Relaxed structures from a DFT study of interstitial Zn in GaN (P63mc)

They can include metastable forms and reference structures, such as a clean host or a free molecule. Learned potentials proposed many of the starting structures, and made any amorphous part.

A periodic cell (Ga36N36Zn, charge +2), relaxed in r2SCAN:
73
Lattice="9.5516 0 0 4.7758 8.2719 0 0 0 10.3689" pbc="T T T"
Ga 3.2 1.846 0.004
Ga 6.365 1.844 0.004
Ga 4.781 4.587 0.004
Ga 7.956 4.592 -0.001
Zn 4.776 8.271 1.121
N 9.554 1.824 1.944
N 7.957 4.59 1.944
N 11.149 4.591 1.944
N 6.358 7.357 1.944
N 9.553 7.354 1.944
N 12.749 7.356 1.946
N 3.204 1.846 1.953
N 6.349 1.848 1.952
N 4.778 4.569 1.952
Ga 4.777 0.918 2.604
Ga 3.187 3.672 2.605
Ga 6.367 3.672 2.606
Ga 9.553 3.697 2.595
Ga 7.982 6.419 2.595
Ga 11.126 6.42 2.596
Ga 1.696 0.976 2.704
Ga 7.856 0.977 2.704
Ga 4.777 6.31 2.704
N 4.783 0.926 4.546
N 3.196 3.675 4.546
N 6.37 3.675 4.547
N 9.559 3.673 4.532
N 7.962 6.438 4.532
N 11.156 6.439 4.532
N 1.605 0.925 4.599
N 7.959 0.926 4.598
N 4.784 6.426 4.599
Ga 3.21 1.851 5.215
Ga 6.355 1.851 5.216
Ga 9.558 1.853 5.204
Ga 4.783 4.575 5.216
Ga 7.961 4.594 5.166
Ga 11.157 4.594 5.165
Ga 6.385 7.348 5.205
Ga 12.733 7.35 5.204
Ga 9.559 7.362 5.166
N 7.954 4.589 7.11
N 11.152 4.588 7.11
N 9.553 7.358 7.11
N 3.191 1.838 7.157
N 6.364 1.839 7.157
N 9.553 1.842 7.153
N 4.778 4.587 7.158
N 6.375 7.347 7.153
N 12.733 7.348 7.153
Ga 9.553 3.701 7.722
Ga 7.984 6.418 7.722
Ga 11.123 6.418 7.721
Ga 1.599 0.92 7.751
Ga 4.778 0.912 7.78
Ga 7.957 0.92 7.752
Ga 3.182 3.676 7.78
Ga 6.373 3.676 7.78
Ga 4.778 6.426 7.753
N 1.592 0.917 9.734
N 4.783 0.916 9.735
N 7.979 0.916 9.737
N 3.186 3.681 9.735
N 6.376 3.679 9.735
N 9.556 3.753 9.681
N 4.785 6.447 9.738
N 8.029 6.396 9.681
N 11.09 6.401 9.68
Ga 9.563 1.985 10.22
Ga 6.502 7.286 10.222
Ga 12.619 7.284 10.218
Ga 11.157 4.594 10.368
Ga 9.559 7.362 10.367

A periodic cell (Ga36N36Zn), relaxed in r2SCAN:
73
Lattice="9.5516 0 0 4.7758 8.2719 0 0 0 10.3689" pbc="T T T"
Ga 7.96 4.596 -0.001
Ga 11.153 4.596 -0.001
Zn 0.01 0.014 1.257
N 3.207 1.849 1.938
N 6.351 1.849 1.937
N 4.78 4.573 1.938
N 7.967 4.596 1.946
N 11.142 4.597 1.947
N 9.557 7.345 1.945
N 12.713 7.334 2.048
N 9.556 1.877 2.063
N 6.404 7.334 2.057
Ga 4.778 0.907 2.576
Ga 3.18 3.68 2.578
Ga 6.377 3.68 2.578
Ga 9.555 3.711 2.625
Ga 7.993 6.415 2.621
Ga 11.121 6.416 2.62
Ga 1.708 0.983 2.719
Ga 7.851 0.981 2.715
Ga 4.778 6.307 2.713
N 4.782 0.913 4.521
N 3.186 3.681 4.523
N 6.377 3.679 4.523
N 1.617 0.932 4.611
N 7.948 0.931 4.609
N 9.557 3.696 4.57
N 4.782 6.415 4.608
N 7.98 6.426 4.565
N 11.135 6.427 4.566
Ga 3.226 1.859 5.195
Ga 6.341 1.857 5.195
Ga 9.558 1.86 5.188
Ga 4.783 4.559 5.193
Ga 7.96 4.596 5.198
Ga 11.153 4.596 5.198
Ga 6.392 7.345 5.187
Ga 12.724 7.345 5.187
Ga 9.557 7.358 5.197
N 9.553 1.847 7.121
N 3.215 1.852 7.114
N 6.342 1.852 7.115
N 4.778 4.556 7.11
N 7.957 4.591 7.142
N 11.15 4.591 7.142
N 6.378 7.344 7.119
N 12.728 7.343 7.119
N 9.553 7.357 7.144
Ga 1.616 0.93 7.699
Ga 7.938 0.928 7.701
Ga 4.777 6.4 7.695
Ga 4.778 0.92 7.785
Ga 3.188 3.671 7.782
Ga 6.368 3.671 7.784
Ga 9.553 3.682 7.758
Ga 7.967 6.429 7.76
Ga 11.139 6.429 7.76
N 1.665 0.961 9.615
N 7.895 0.958 9.614
N 4.78 6.344 9.604
N 4.78 0.916 9.734
N 3.185 3.679 9.732
N 6.377 3.678 9.734
N 9.556 3.695 9.716
N 7.974 6.428 9.717
N 11.138 6.428 9.717
Ga 9.559 1.865 10.227
Ga 6.385 7.342 10.232
Ga 12.731 7.338 10.23
Ga 3.197 1.844 10.343
Ga 6.366 1.842 10.343
Ga 4.78 4.585 10.342
Ga 9.557 7.358 10.367

A periodic cell (Ga36N36Zn, charge +1, atomic moments summing to 0.7 μB), relaxed in r2SCAN:
73
Lattice="9.5516 0 0 4.7758 8.2719 0 0 0 10.3689" pbc="T T T"
Ga 7.957 4.593 -0.001
Zn 0.003 0.003 1.151
N 3.208 1.849 1.948
N 6.349 1.849 1.948
N 4.78 4.568 1.948
N 7.961 4.592 1.945
N 11.149 4.593 1.945
N 9.555 7.351 1.944
N 9.556 1.839 1.966
N 6.37 7.352 1.963
N 12.741 7.352 1.964
Ga 4.778 0.915 2.597
Ga 3.186 3.674 2.599
Ga 6.371 3.674 2.599
Ga 9.555 3.701 2.602
Ga 7.985 6.419 2.601
Ga 11.126 6.419 2.601
Ga 1.7 0.978 2.704
Ga 7.857 0.978 2.704
Ga 4.778 6.31 2.703
N 4.782 0.922 4.54
N 3.192 3.676 4.541
N 6.372 3.676 4.542
N 9.558 3.678 4.541
N 7.966 6.434 4.54
N 11.15 6.435 4.54
N 1.607 0.925 4.601
N 7.957 0.927 4.601
N 4.783 6.424 4.6
Ga 3.213 1.851 5.209
Ga 6.352 1.851 5.21
Ga 9.558 1.853 5.2
Ga 4.783 4.572 5.209
Ga 7.96 4.594 5.174
Ga 11.156 4.594 5.173
Ga 6.386 7.347 5.2
Ga 12.732 7.348 5.198
Ga 9.558 7.36 5.174
N 3.196 1.841 7.146
N 6.36 1.842 7.148
N 9.554 1.843 7.145
N 4.778 4.581 7.146
N 7.955 4.59 7.118
N 11.153 4.589 7.117
N 6.375 7.347 7.145
N 12.733 7.348 7.144
N 9.553 7.359 7.118
Ga 1.602 0.922 7.745
Ga 7.953 0.922 7.745
Ga 9.553 3.696 7.731
Ga 4.778 6.421 7.743
Ga 7.98 6.421 7.731
Ga 11.128 6.421 7.729
Ga 4.778 0.915 7.781
Ga 3.184 3.674 7.78
Ga 6.371 3.675 7.781
N 1.604 0.925 9.713
N 4.781 0.916 9.733
N 7.961 0.926 9.715
N 3.185 3.679 9.733
N 6.376 3.679 9.734
N 9.555 3.744 9.687
N 4.782 6.423 9.711
N 8.017 6.402 9.687
N 11.098 6.406 9.685
Ga 9.56 1.966 10.23
Ga 6.478 7.294 10.23
Ga 12.638 7.293 10.227
Ga 3.198 1.845 10.366
Ga 6.365 1.843 10.366
Ga 4.78 4.585 10.366
Ga 11.156 4.595 10.368
Ga 9.557 7.361 10.367

A periodic cell (Ga36N36Zn), relaxed in r2SCAN:
73
Lattice="9.5516 0 0 4.7758 8.2719 0 0 0 10.3689" pbc="T T T"
Ga 3.187 1.784 0.024
Ga 9.513 1.788 0.02
Ga 4.837 4.632 0.037
Ga 7.871 4.627 0.031
Ga 6.353 7.35 0.007
Ga 9.523 7.368 0.018
Ga 12.731 7.369 0.02
N 3.169 1.779 1.942
N 6.348 1.837 1.946
N 9.526 1.782 1.939
N 4.812 4.627 1.941
N 7.882 4.626 1.937
N 11.121 4.582 1.857
N 6.347 7.347 1.948
N 9.516 7.35 1.957
N 12.732 7.348 1.959
Ga 3.199 3.665 2.406
Ga 9.494 3.665 2.409
Ga 11.123 6.414 2.503
Ga 1.57 0.905 2.583
Ga 4.765 0.905 2.597
Ga 7.931 0.905 2.597
Ga 6.348 3.671 2.621
Ga 4.765 6.435 2.605
Ga 7.931 6.435 2.599
N 3.294 3.649 4.31
N 9.412 3.653 4.313
N 1.575 0.903 4.529
N 4.775 0.894 4.548
N 7.932 0.893 4.548
N 7.939 6.435 4.548
N 11.125 6.425 4.469
N 6.353 3.665 4.564
N 4.768 6.435 4.553
Ga 11.126 4.533 4.803
Ga 3.189 1.862 5.083
Ga 9.517 1.867 5.088
Ga 4.746 4.583 5.137
Ga 7.958 4.585 5.135
Ga 6.355 1.83 5.177
Ga 9.549 7.322 5.165
Ga 12.706 7.32 5.161
Ga 6.354 7.354 5.176
Zn 11.152 3.211 6.565
N 6.348 1.83 7.128
N 9.534 1.865 7.139
N 4.766 4.601 7.112
N 7.934 4.603 7.109
N 6.349 7.343 7.127
N 9.545 7.334 7.123
N 12.705 7.33 7.117
N 3.158 1.866 7.151
Ga 6.353 3.673 7.744
Ga 1.567 0.855 7.816
Ga 4.77 0.896 7.769
Ga 7.924 0.892 7.766
Ga 4.753 6.436 7.764
Ga 7.945 6.436 7.763
Ga 11.125 6.453 7.856
Ga 3.368 3.702 8.037
Ga 9.346 3.697 8.012
N 11.13 4.555 8.015
N 1.574 0.918 9.735
N 4.763 0.913 9.71
N 7.938 0.912 9.708
N 6.35 3.67 9.687
N 4.763 6.446 9.711
N 7.941 6.443 9.711
N 11.128 6.534 9.809
N 3.284 3.633 9.919
N 9.422 3.633 9.902
Ga 11.126 4.608 10.196
Ga 6.352 1.841 10.356

A periodic cell (Ga70N70Zn, charge +2), relaxed in r2SCAN:
141
Lattice="9.5516 5.5146 -5.1844 3.1839 11.0292 5.1844 11.1435 -2.7573 5.1844" pbc="T T T"
Zn 9.55 5.516 -4.06
N 7.968 4.602 -3.243
N 11.133 4.606 -3.245
N 9.554 7.341 -3.245
Ga 6.339 3.661 -2.592
Ga 9.552 3.547 -2.491
Ga 7.846 6.502 -2.49
Ga 11.26 6.502 -2.486
N 6.371 3.679 -0.651
N 12.732 3.684 -0.654
N 9.556 9.185 -0.654
N 1.585 0.915 -0.634
N 9.552 3.67 -0.598
N 15.919 3.674 -0.64
N 7.954 6.438 -0.598
N 11.156 6.441 -0.592
N 14.332 6.437 -0.638
N 12.74 9.193 -0.638
N 11.141 11.949 -0.64
Ga 3.202 1.85 0.004
Ga 6.37 1.84 0.001
Ga 9.543 1.815 0.017
Ga 12.731 1.843 -0.013
Ga 4.777 4.599 0.001
Ga 7.948 4.59 0.022
Ga 11.155 4.592 0.024
Ga 14.325 4.603 0.001
Ga 17.495 4.604 0.003
Ga 6.342 7.359 0.018
Ga 9.554 7.366 0.024
Ga 12.762 7.369 0.035
Ga 15.921 7.358 0.006
Ga 7.96 10.105 -0.013
Ga 11.148 10.106 0.001
Ga 14.332 10.11 0.006
Ga 12.734 12.85 0.003
N 4.777 -0.912 1.949
N 6.378 1.842 1.95
N 15.919 1.839 1.945
N 12.747 1.852 1.937
N 1.597 4.595 1.949
N 4.783 4.605 1.95
N 14.32 4.603 1.95
N 19.104 7.346 1.944
N 7.976 10.116 1.937
N 11.145 10.103 1.949
N 9.55 12.869 1.945
N 15.912 12.874 1.944
N 9.544 1.843 1.954
N 3.219 1.86 1.954
N 7.953 4.594 1.956
N 11.141 4.597 1.961
N 17.477 4.613 1.953
N 6.366 7.347 1.954
N 9.55 7.352 1.961
N 12.739 7.357 1.972
N 15.916 7.359 1.956
N 14.33 10.107 1.956
N 17.509 10.111 1.951
N 12.731 12.831 1.953
Ga 11.15 0.955 2.544
Ga 6.4 9.182 2.544
Ga 4.806 0.924 2.6
Ga 7.961 0.92 2.594
Ga 14.323 0.919 2.587
Ga 3.201 3.702 2.6
Ga 6.366 3.677 2.598
Ga 9.545 3.683 2.59
Ga 12.735 3.685 2.591
Ga 15.889 3.676 2.594
Ga 4.775 6.437 2.594
Ga 7.96 6.428 2.59
Ga 11.146 6.437 2.599
Ga 14.329 6.438 2.6
Ga 17.499 6.456 2.596
Ga 20.699 6.465 2.589
Ga 9.557 9.189 2.591
Ga 12.739 9.194 2.6
Ga 15.919 9.193 2.594
Ga 19.099 9.192 2.583
Ga 7.955 11.947 2.587
Ga 11.126 11.925 2.594
Ga 14.339 11.929 2.595
Ga 17.509 11.947 2.583
Ga 15.947 14.696 2.589
N 7.963 0.917 4.547
N 14.326 0.919 4.542
N 11.149 1.019 4.502
N 6.368 3.676 4.546
N 9.547 3.689 4.537
N 12.743 3.693 4.54
N 15.914 3.675 4.542
N 4.775 6.438 4.546
N 7.968 6.424 4.537
N 11.145 6.435 4.549
N 17.51 6.429 4.546
N 6.456 9.147 4.502
N 9.569 9.191 4.54
N 15.918 9.191 4.549
N 19.09 9.177 4.534
N 7.959 11.948 4.542
N 11.139 11.945 4.542
N 17.493 11.945 4.534
N 20.607 11.898 4.499
N 14.323 11.95 4.546
N 9.564 -1.845 4.555
N 14.331 6.438 4.554
N 3.184 9.204 4.555
N 12.74 9.193 4.554
Ga 11.147 -0.756 5.034
Ga 4.917 10.033 5.035
Ga 22.144 12.785 5.035
Ga 9.529 1.873 5.178
Ga 12.763 1.877 5.183
Ga 7.958 4.596 5.184
Ga 11.143 4.597 5.172
Ga 14.328 4.605 5.186
Ga 6.385 7.317 5.178
Ga 9.551 7.354 5.172
Ga 12.734 7.354 5.18
Ga 15.919 7.356 5.179
Ga 8.006 10.117 5.184
Ga 11.15 10.108 5.187
Ga 14.329 10.11 5.179
Ga 17.508 10.109 5.174
Ga 20.673 10.071 5.18
Ga 19.057 12.87 5.18
N 11.141 4.583 7.122
N 14.326 4.598 7.142
N 12.727 7.35 7.147
N 9.538 7.36 7.122
N 15.928 7.35 7.146
N 11.144 10.11 7.142
N 14.328 10.121 7.147
N 17.511 10.112 7.133
Ga 11.111 6.417 7.723
Ga 15.924 9.195 7.747
Ga 12.732 3.682 7.776
Ga 14.326 6.433 7.751
Ga 9.553 9.189 7.776
Ga 12.733 9.193 7.751

A periodic cell (Ga70N70Zn), relaxed in r2SCAN:
141
Lattice="9.5516 5.5146 -5.1844 3.1839 11.0292 5.1844 11.1435 -2.7573 5.1844" pbc="T T T"
N 7.971 4.608 -3.213
N 11.147 4.601 -3.236
N 9.556 7.359 -3.247
Ga 6.36 3.661 -2.643
Ga 9.556 3.69 -2.584
Ga 7.957 6.444 -2.606
Ga 11.152 6.437 -2.615
N 6.356 3.67 -0.684
N 12.743 3.673 -0.667
N 15.923 3.683 -0.678
N 11.148 6.441 -0.665
N 14.336 6.445 -0.683
N 7.965 6.451 -0.665
N 12.737 9.179 -0.66
N 1.585 0.918 -0.633
N 9.546 3.678 -0.644
N 9.547 9.196 -0.611
N 11.267 11.903 -0.445
Ga 9.544 1.817 -0.061
Ga 7.933 4.606 -0.065
Ga 14.348 4.613 -0.066
Ga 3.187 1.834 -0.025
Ga 6.373 1.839 -0.036
Ga 12.736 1.824 -0.046
Ga 4.78 4.597 -0.027
Ga 11.147 4.598 -0.048
Ga 17.511 4.595 -0.026
Ga 6.37 7.347 -0.009
Ga 9.554 7.344 -0.008
Ga 12.752 7.348 -0.032
Ga 15.92 7.36 -0.025
Ga 14.322 10.109 -0.014
Ga 7.931 10.068 0.064
Ga 11.165 10.065 0.057
Ga 12.811 12.891 0.08
N 4.781 -0.919 1.933
N 3.184 1.847 1.928
N 6.372 1.842 1.92
N 9.543 1.804 1.878
N 12.736 1.81 1.89
N 4.769 4.604 1.932
N 7.912 4.621 1.867
N 11.146 4.592 1.897
N 14.373 4.624 1.866
N 17.52 4.607 1.929
N 9.551 7.348 1.933
N 6.382 7.36 1.942
N 12.754 7.354 1.917
N 15.925 7.362 1.933
N 14.306 10.112 1.937
N 17.481 10.117 1.931
N 9.546 12.866 1.895
N 15.928 12.866 1.944
N 15.901 1.853 1.964
N 1.578 4.641 1.969
N 19.112 7.392 1.958
N 7.957 10.088 1.997
N 11.138 10.081 1.988
N 12.759 12.882 2.003
Ga 9.496 3.661 2.417
Ga 12.791 3.666 2.428
Ga 11.138 0.917 2.539
Ga 11.155 6.443 2.519
Ga 11.126 11.951 2.548
Ga 4.783 0.925 2.555
Ga 7.956 0.912 2.557
Ga 14.32 0.929 2.597
Ga 3.194 3.675 2.575
Ga 6.364 3.678 2.565
Ga 15.923 3.689 2.579
Ga 4.812 6.436 2.584
Ga 7.966 6.427 2.571
Ga 14.335 6.431 2.567
Ga 17.501 6.432 2.583
Ga 20.693 6.385 2.646
Ga 6.358 9.188 2.604
Ga 9.547 9.172 2.614
Ga 12.732 9.178 2.598
Ga 15.885 9.196 2.579
Ga 14.34 11.941 2.589
Ga 7.97 11.955 2.564
Ga 17.518 11.955 2.583
Ga 15.925 14.708 2.567
Ga 18.903 9.228 2.843
N 20.696 10.075 2.839
N 9.42 3.657 4.31
N 12.873 3.661 4.318
N 9.565 -1.821 4.534
N 7.95 0.913 4.516
N 11.146 0.923 4.496
N 14.33 0.915 4.545
N 6.348 3.679 4.521
N 15.939 3.678 4.533
N 4.804 6.436 4.54
N 7.969 6.429 4.527
N 11.153 6.434 4.47
N 14.332 6.431 4.526
N 17.501 6.42 4.535
N 6.363 9.189 4.55
N 12.727 9.165 4.544
N 15.893 9.189 4.533
N 7.963 11.944 4.529
N 11.134 11.932 4.507
N 14.331 11.927 4.525
N 17.521 11.935 4.534
N 3.186 9.19 4.552
N 9.549 9.164 4.556
N 20.697 12.057 4.642
N 18.98 9.142 4.731
Ga 11.143 4.542 4.811
Ga 20.692 10.121 5.042
Ga 9.534 1.869 5.085
Ga 12.75 1.874 5.093
Ga 7.958 4.584 5.137
Ga 14.332 4.588 5.145
Ga 11.146 -0.897 5.164
Ga 9.57 7.32 5.173
Ga 12.731 7.323 5.178
Ga 6.392 7.352 5.177
Ga 15.913 7.353 5.176
Ga 4.778 10.115 5.183
Ga 7.964 10.107 5.165
Ga 11.139 10.101 5.161
Ga 14.305 10.095 5.176
Ga 19.085 12.899 5.205
Ga 22.304 12.899 5.212
Ga 17.436 10.126 5.261
Zn 11.155 3.22 6.574
N 14.36 4.607 7.125
N 9.569 7.327 7.125
N 12.725 7.331 7.134
N 15.921 7.358 7.132
N 11.144 10.101 7.114
N 14.319 10.096 7.123
N 17.486 10.119 7.189
Ga 9.558 9.178 7.744
Ga 14.333 6.448 7.779
Ga 12.73 9.183 7.765
Ga 15.902 9.19 7.79
Ga 11.146 6.456 7.871
Ga 12.941 3.72 8.04

A periodic cell (Ga36N36Zn), relaxed in r2SCAN:
73
Lattice="9.5516 0 0 4.7758 8.2719 0 0 0 10.3689" pbc="T T T"
Ga 11.21 4.62 0.004
Ga 9.577 7.351 0.007
N 6.369 1.847 1.922
N 3.257 1.851 1.908
N 4.786 4.592 1.913
N 7.956 4.595 1.928
N 11.208 4.611 1.925
N 6.398 7.285 1.907
N 12.759 7.29 1.919
N 9.605 1.809 1.962
N 9.581 7.34 1.959
Ga 1.74 0.836 2.455
Ga 7.925 0.859 2.459
Ga 9.586 3.738 2.466
Ga 4.812 0.912 2.594
Ga 3.216 3.671 2.586
Ga 6.367 3.679 2.562
Ga 4.8 6.413 2.585
Ga 7.989 6.413 2.595
Ga 11.171 6.421 2.615
Zn 9.728 1.738 4.222
N 1.806 0.803 4.407
N 7.925 0.829 4.396
N 9.616 3.762 4.41
N 4.824 0.917 4.54
N 3.197 3.668 4.535
N 6.317 3.715 4.481
N 4.801 6.441 4.534
N 7.995 6.414 4.539
N 11.171 6.428 4.557
Ga 6.386 1.862 5.143
Ga 7.95 4.592 5.145
Ga 3.222 1.828 5.16
Ga 4.77 4.608 5.159
Ga 11.162 4.588 5.166
Ga 6.403 7.342 5.164
Ga 9.578 7.35 5.175
Ga 12.762 7.357 5.163
Ga 8.565 2.433 6.038
N 3.183 1.832 7.113
N 4.792 4.591 7.111
N 11.159 4.594 7.131
N 6.376 7.366 7.118
N 9.562 7.353 7.123
N 12.75 7.351 7.129
N 6.346 1.8 7.181
N 7.985 4.648 7.193
N 9.561 1.849 7.523
Ga 3.204 3.668 7.748
Ga 4.795 6.428 7.748
Ga 1.625 0.908 7.795
Ga 4.755 0.901 7.777
Ga 6.378 3.675 7.767
Ga 11.151 6.436 7.752
Ga 7.97 6.473 7.782
Ga 7.913 0.837 7.926
Ga 9.608 3.778 7.94
N 4.791 0.903 9.723
N 3.209 3.674 9.693
N 6.388 3.675 9.716
N 4.799 6.428 9.694
N 7.991 6.445 9.729
N 11.16 6.437 9.702
N 1.641 0.901 9.762
N 7.959 0.893 9.835
N 9.584 3.713 9.847
Ga 3.226 1.846 10.342
Ga 9.591 1.829 10.337
Ga 4.793 4.595 10.339
Ga 6.391 7.329 10.341
Ga 6.356 1.846 10.36
Ga 7.953 4.62 10.365
Ga 12.758 7.303 10.367

A periodic cell (Ga36N36Zn, charge +2), relaxed in HSE06:
73
Lattice="9.5516 0 0 4.7758 8.2719 0 0 0 10.3689" pbc="T T T"
Ga 3.197 1.844 0.001
Ga 6.368 1.844 0.003
Ga 4.783 4.59 0.002
Zn 4.776 8.27 1.13
N 9.553 1.818 1.944
N 7.958 4.591 1.943
N 11.148 4.592 1.943
N 6.353 7.359 1.943
N 9.554 7.353 1.943
N 12.754 7.359 1.947
N 3.205 1.847 1.952
N 6.35 1.847 1.953
N 4.778 4.569 1.952
Ga 4.777 0.918 2.603
Ga 3.186 3.673 2.603
Ga 6.369 3.674 2.604
Ga 9.553 3.695 2.59
Ga 7.979 6.421 2.591
Ga 11.129 6.422 2.591
Ga 1.699 0.977 2.704
Ga 7.855 0.978 2.706
Ga 4.778 6.308 2.705
N 4.783 0.927 4.546
N 3.196 3.676 4.546
N 6.37 3.675 4.547
N 9.559 3.672 4.528
N 7.961 6.439 4.528
N 11.157 6.439 4.529
N 1.606 0.925 4.598
N 7.959 0.926 4.599
N 4.783 6.426 4.599
Ga 3.21 1.851 5.217
Ga 6.355 1.851 5.219
Ga 9.558 1.853 5.207
Ga 4.782 4.574 5.219
Ga 7.961 4.595 5.165
Ga 11.156 4.595 5.165
Ga 6.385 7.349 5.206
Ga 12.732 7.349 5.207
Ga 9.558 7.361 5.165
N 7.953 4.588 7.109
N 11.155 4.588 7.109
N 9.553 7.361 7.109
N 3.189 1.838 7.158
N 6.367 1.838 7.16
N 9.554 1.841 7.156
N 4.778 4.589 7.16
N 6.375 7.348 7.156
N 12.733 7.348 7.157
Ga 9.554 3.703 7.717
Ga 7.986 6.418 7.717
Ga 11.121 6.418 7.716
Ga 1.599 0.92 7.756
Ga 4.778 0.915 7.781
Ga 7.958 0.92 7.757
Ga 3.184 3.675 7.78
Ga 6.372 3.675 7.781
Ga 4.779 6.427 7.757
N 1.583 0.912 9.742
N 4.784 0.919 9.736
N 7.984 0.911 9.746
N 3.19 3.679 9.736
N 6.376 3.679 9.736
N 9.557 3.756 9.676
N 8.033 6.396 9.676
N 11.084 6.396 9.676
N 4.783 6.455 9.746
Ga 9.56 1.992 10.218
Ga 6.506 7.28 10.219
Ga 12.61 7.278 10.216
Ga 7.956 4.592 10.365
Ga 11.16 4.592 10.365
Ga 9.558 7.365 10.365

A periodic cell (Ga36N36Zn), relaxed in HSE06:
73
Lattice="9.5516 0 0 4.7758 8.2719 0 0 0 10.3689" pbc="T T T"
Ga 3.19 1.783 0.022
Ga 9.513 1.785 0.022
Ga 4.837 4.63 0.043
Ga 7.871 4.627 0.039
Ga 6.351 7.35 0.004
Ga 9.525 7.368 0.016
Ga 12.733 7.369 0.019
N 3.17 1.778 1.94
N 6.348 1.836 1.942
N 9.524 1.778 1.941
N 4.814 4.628 1.946
N 7.881 4.627 1.944
N 11.121 4.581 1.864
N 6.347 7.347 1.946
N 9.512 7.349 1.954
N 12.734 7.35 1.958
Ga 3.203 3.662 2.408
Ga 9.491 3.661 2.412
Ga 11.122 6.419 2.496
Ga 1.571 0.903 2.58
Ga 4.767 0.904 2.593
Ga 7.928 0.905 2.596
Ga 6.348 3.667 2.619
Ga 4.765 6.438 2.605
Ga 7.93 6.438 2.603
N 3.299 3.644 4.308
N 9.407 3.648 4.312
N 1.576 0.91 4.528
N 4.777 0.888 4.544
N 7.929 0.89 4.547
N 11.127 6.425 4.462
N 6.351 3.668 4.565
N 4.764 6.433 4.554
N 7.939 6.434 4.554
Ga 11.129 4.531 4.792
Ga 3.195 1.858 5.078
Ga 9.511 1.861 5.085
Ga 4.743 4.582 5.141
Ga 7.958 4.583 5.14
Ga 6.352 1.83 5.173
Ga 9.552 7.319 5.165
Ga 12.703 7.32 5.165
Ga 6.351 7.357 5.172
Zn 11.147 3.212 6.569
N 6.349 1.83 7.126
N 3.159 1.875 7.147
N 9.54 1.875 7.141
N 4.768 4.603 7.12
N 7.931 4.606 7.118
N 6.35 7.348 7.125
N 9.547 7.333 7.125
N 12.702 7.335 7.123
Ga 6.351 3.672 7.746
Ga 1.573 0.862 7.811
Ga 4.768 0.898 7.76
Ga 7.93 0.9 7.76
Ga 4.754 6.441 7.761
Ga 7.944 6.441 7.765
Ga 11.126 6.445 7.855
Ga 3.365 3.708 8.038
Ga 9.343 3.705 8.022
N 11.128 4.551 8.021
N 1.576 0.917 9.731
N 4.765 0.912 9.703
N 7.938 0.912 9.704
N 6.352 3.671 9.69
N 4.763 6.443 9.71
N 7.941 6.442 9.714
N 11.131 6.532 9.809
N 3.288 3.632 9.918
N 9.418 3.63 9.907
Ga 11.126 4.603 10.196
Ga 6.351 1.839 10.354

A periodic cell (Ga36N36Zn, charge +1, net moment 1 μB), relaxed in HSE06:
73
Lattice="9.5516 0 0 4.7758 8.2719 0 0 0 10.3689" pbc="T T T"
Zn 0.006 0.009 1.271
N 6.347 1.85 1.946
N 3.21 1.85 1.945
N 4.779 4.567 1.945
N 7.963 4.594 1.947
N 11.146 4.594 1.948
N 9.555 7.35 1.947
N 9.554 1.848 2.014
N 6.377 7.347 2.009
N 12.735 7.348 2.007
Ga 4.778 0.913 2.589
Ga 3.183 3.678 2.589
Ga 6.374 3.678 2.59
Ga 9.555 3.701 2.604
Ga 7.984 6.421 2.603
Ga 11.127 6.42 2.602
Ga 1.714 0.987 2.715
Ga 7.843 0.985 2.715
Ga 4.778 6.297 2.712
N 4.782 0.919 4.536
N 3.19 3.679 4.536
N 6.375 3.678 4.537
N 7.973 6.432 4.549
N 11.144 6.432 4.549
N 1.614 0.93 4.608
N 7.95 0.93 4.608
N 9.558 3.686 4.551
N 4.782 6.417 4.607
Ga 3.218 1.855 5.206
Ga 6.345 1.855 5.208
Ga 9.557 1.859 5.194
Ga 4.782 4.564 5.205
Ga 7.962 4.595 5.182
Ga 11.153 4.595 5.182
Ga 6.39 7.345 5.193
Ga 12.725 7.344 5.194
Ga 9.558 7.358 5.182
N 3.206 1.847 7.133
N 6.349 1.847 7.135
N 9.553 1.845 7.136
N 4.778 4.567 7.131
N 7.955 4.59 7.13
N 11.152 4.59 7.13
N 6.377 7.346 7.135
N 12.729 7.345 7.136
N 9.553 7.358 7.131
Ga 1.612 0.928 7.721
Ga 7.943 0.927 7.72
Ga 9.554 3.692 7.738
Ga 4.778 6.407 7.716
Ga 7.976 6.424 7.739
Ga 11.131 6.423 7.74
Ga 4.778 0.918 7.784
Ga 3.187 3.673 7.782
Ga 6.37 3.673 7.783
N 1.634 0.944 9.666
N 4.782 0.919 9.736
N 7.926 0.943 9.664
N 3.189 3.678 9.735
N 6.378 3.679 9.737
N 9.558 3.716 9.701
N 4.781 6.381 9.657
N 7.996 6.419 9.703
N 11.119 6.417 9.703
Ga 9.556 1.905 10.205
Ga 6.423 7.32 10.207
Ga 12.691 7.319 10.206
Ga 3.196 1.843 10.35
Ga 4.782 4.585 10.35
Ga 6.367 1.842 10.35
Ga 7.959 4.594 10.364
Ga 11.158 4.593 10.364
Ga 9.558 7.362 10.364
